Cubic Ti6SnPb from first principles

Ti6SnPb was modelled from Ti3Sn (Pm-3n) by making a 2 + 2 superlattice of Sn and Pb (111) planes.

The geometry is from r2SCAN (our DFT code, 500 eV cutoff) under symmetry constraints. Values from the hybrid HSE06 (our DFT code), PBEsol (our DFT code) and the machine-learned potential MACE-MPA-0 follow a separate relaxation.

Computing times, on virtual CPUs of a shared AMD EPYC server
Method | k-points | One run
r2SCAN (our DFT code) | 6×6×6 | 87 s on 1 CPU
PBEsol (our DFT code) | 6×6×6 | 51 s on 1 CPU
rMS-RPBEl (VASP) | 6×6×6 | not given
r2SCAN+rVV10 (our DFT code) | 6×6×6 | 64 s on 2 CPUs
HSE03 (our DFT code) | 6×6×6 | 72 s on 16 CPUs
HSE06 (our DFT code) | 6×6×6 | 62 s on 16 CPUs
MACE-MPA-0 | n/a | under 1 s on 1 CPU
One run is the wall time to compute the 16-atom cell from scratch, at fixed geometry with those k-points, plus any analysis of its bands, orbitals and charges, which differs between methods.

HSE06 tends to make a metal's bands too wide and its moments too large, so a GGA is often nearer to measurement. The density of states is a broadened average over interpolated bands, and can be 20% or more from the value at the Fermi level itself.

The crystal is cubic (F4132). Its primitive cell in fractional coordinates:
a, b, c = 7.431, 7.431, 7.431 Å; α, β, γ = 120°, 90°, 120°
Ti 0.625 0.0115 0.875
Ti 0.125 0.9885 0.375
Ti 0.8635 0.9885 0.6135
Ti 0.3865 0.0115 0.1365
Ti 0.625 0.75 0.1365
Ti 0.125 0.75 0.6135
Ti 0.8635 0.25 0.375
Ti 0.3865 0.25 0.875
Ti 0.3865 0.5115 0.375
Ti 0.8635 0.4885 0.875
Ti 0.125 0.5115 0.1365
Ti 0.625 0.4885 0.6135
Pb 0 0 0
Pb 0.25 0.5 0.75
Sn 0.5 0 0.5
Sn 0.75 0.5 0.25

Method | Formation energy (eV/atom) | Volume per atom (Å³) | Bulk modulus (GPa) | Density of states within 0.4 eV of E_F (states/eV per atom)
r2SCAN | −0.240 | 18.14 | n/a | 1.31
HSE06 | −0.201 | 18.03 | n/a | 0.90
PBEsol | −0.251 | 17.63 | n/a | 1.41
MACE-MPA-0 | −0.199 | 18.21 | 109 | n/a

It has no band gap in r2SCAN, and the states at the Fermi level are mainly Ti d. It has none in HSE03 or HSE06 either.

At 0 K, PBEsol finds no imaginary vibration at the zone centre.